Crystal record: MgCdCa8Se10 (P3m1)

MgCdCa8Se10 was derived from MgCdZn8O10 (P3m1; itself made from MgZn4O5 by substitution) by replacing O by Se, then replacing Zn by Ca.

r2SCAN: meta-GGA DFT (VASP), gave the structure
HSE06@PBE: hybrid DFT (GPAW), at the r2SCAN geometry
PBEsol: plane-wave DFT (VASP), relaxed for itself

Computing times, on virtual CPUs of a shared server
Method | k-points | One run
r2SCAN (VASP) | 5×5×1 | not given
PBEsol (VASP) | 5×5×1 | not given
HSE06@PBE (GPAW) | 3×3×1 | 3.2 min on 6 CPUs
One run is the wall time to compute the 20-atom cell from scratch, at fixed geometry with those k-points, plus any analysis of its bands, orbitals and charges, which differs between methods.

The cell's proportions changed by 40% as it relaxed.

The crystal is trigonal (P3m1). Its primitive cell in extended XYZ format, in Å:
20
Lattice="2.4729 0 4.2833 -4.9459 0 0 0 -29.141 0" pbc="T T T"
Se 0 -25.931 0
Se 0 -20.028 0
Se 0 -14.133 0
Se 0 -8.359 0
Se 0 -2.633 0
Se -2.473 -22.982 1.428
Se -2.473 -17.069 1.428
Se -2.473 -11.124 1.428
Se -2.473 -5.577 1.428
Se -2.473 -28.91 1.428
Mg -2.473 -8.363 1.428
Ca 0 -28.882 0
Ca 0 -22.981 0
Ca 0 -17.078 0
Ca 0 -11.195 0
Ca 0 -5.516 0
Ca -2.473 -25.939 1.428
Ca -2.473 -20.025 1.428
Ca -2.473 -14.106 1.428
Cd -2.473 -2.661 1.428

Band gap (eV): r2SCAN gives 1.65, HSE06@PBE gives 1.99, PBEsol gives 1.23
Formation energy (eV/atom): r2SCAN gives −1.916, PBEsol gives −1.654
Volume per atom (Å³): r2SCAN gives 30.87, PBEsol gives 30.03
Harmonic-mean electron mass (m_e): r2SCAN gives 0.460, PBEsol gives 0.402

In r2SCAN the gap is direct; the valence edge is mainly Se p; the conduction edge is mainly Cd s and Se p.

At 0 K, the machine-learned potential MACE-MPA-0 finds no imaginary vibration in a supercell of 80 atoms.